Relaxed structures: BaPtGe

The amount of K in BaPtGe was varied, by putting it in place of one Ba atom in cells of 24 and 12 atoms. In each cell the atoms and the lattice relaxed.

BaPtGe (P213), relaxed in optB88-vdW (CP2K):
{"group": "P2_13", "cell": {"a": 6.88}, "sites": [["Ba", "4a", 0.1364, 0.1364, 0.1364], ["Ge", "4a", 0.1587, 0.3413, 0.6587], ["Pt", "4a", 0.0881, 0.5881, 0.9119]]}

K substituting for Ba in BaPtGe (P213), 12.5% K, relaxed in r2SCAN (VASP):
{"group": "R3", "cell": {"a": 9.601, "c": 23.484}, "sites": [["Ba", "3a", 0, 0, 0.5693], ["Ba", "9b", 0.0867, 0.4075, 0.4761], ["Ba", "9b", 0.094, 0.4037, 0.9781], ["Ge", "3a", 0, 0, 0.422], ["Ge", "3a", 0, 0, 0.9208], ["Ge", "9b", 0.0389, 0.7692, 0.6924], ["Ge", "9b", 0.043, 0.7727, 0.1929], ["K", "3a", 0, 0, 0.0678], ["Pt", "3a", 0, 0, 0.2053], ["Pt", "3a", 0, 0, 0.7043], ["Pt", "9b", 0.1042, 0.7074, 0.0993], ["Pt", "9b", 0.1067, 0.7133, 0.5981]]}

K substituting for Ba in BaPtGe (P213), 12.5% K, relaxed in PBEsol (GPAW):
{"group": "R3", "cell": {"a": 9.543, "c": 23.322}, "sites": [["Ba", "3a", 0, 0, 0.5686], ["Ba", "9b", 0.0862, 0.4085, 0.4764], ["Ba", "9b", 0.0933, 0.4047, 0.9782], ["Ge", "3a", 0, 0, 0.4215], ["Ge", "3a", 0, 0, 0.9203], ["Ge", "9b", 0.0396, 0.7696, 0.6924], ["Ge", "9b", 0.0443, 0.7734, 0.1931], ["K", "3a", 0, 0, 0.0676], ["Pt", "3a", 0, 0, 0.2061], ["Pt", "3a", 0, 0, 0.7049], ["Pt", "9b", 0.105, 0.709, 0.0991], ["Pt", "9b", 0.1078, 0.7153, 0.5978]]}

K substituting for Ba in BaPtGe (P213), 12.5% K, relaxed in optB88-vdW (CP2K):
{"group": "R3", "cell": {"a": 9.725, "c": 23.792}, "sites": [["Ba", "3a", 0, 0, 0.5684], ["Ba", "9b", 0.0857, 0.4087, 0.4764], ["Ba", "9b", 0.0931, 0.4043, 0.9783], ["Ge", "3a", 0, 0, 0.4209], ["Ge", "3a", 0, 0, 0.9204], ["Ge", "9b", 0.0422, 0.7707, 0.6927], ["Ge", "9b", 0.0458, 0.7741, 0.1931], ["K", "3a", 0, 0, 0.0682], ["Pt", "3a", 0, 0, 0.2067], ["Pt", "3a", 0, 0, 0.7056], ["Pt", "9b", 0.1059, 0.711, 0.0987], ["Pt", "9b", 0.1087, 0.7174, 0.5974]]}

K substituting for Ba in BaPtGe (P213), 25% K, relaxed in r2SCAN (VASP):
{"group": "R3", "cell": {"a": 9.602, "c": 11.711}, "sites": [["Ba", "9b", 0.0189, 0.7554, 0.6214], ["Ge", "3a", 0, 0, 0.8415], ["Ge", "9b", 0.104, 0.3986, 0.0514], ["K", "3a", 0, 0, 0.1357], ["Pt", "3a", 0, 0, 0.4107], ["Pt", "9b", 0.0418, 0.2703, 0.8646]]}

K substituting for Ba in BaPtGe (P213), 25% K, relaxed in PBEsol (GPAW):
{"group": "R3", "cell": {"a": 9.548, "c": 11.625}, "sites": [["Ba", "9b", 0.0174, 0.7548, 0.6218], ["Ge", "3a", 0, 0, 0.8401], ["Ge", "9b", 0.1045, 0.3982, 0.0516], ["K", "3a", 0, 0, 0.1352], ["Pt", "3a", 0, 0, 0.4122], ["Pt", "9b", 0.0434, 0.271, 0.8641]]}

K substituting for Ba in BaPtGe (P213), 25% K, relaxed in optB88-vdW (CP2K):
{"group": "R3", "cell": {"a": 9.72, "c": 11.872}, "sites": [["Ba", "9b", 0.017, 0.7544, 0.6217], ["Ge", "3a", 0, 0, 0.8407], ["Ge", "9b", 0.1055, 0.3963, 0.0518], ["K", "3a", 0, 0, 0.1365], ["Pt", "3a", 0, 0, 0.4131], ["Pt", "9b", 0.0457, 0.2724, 0.863]]}
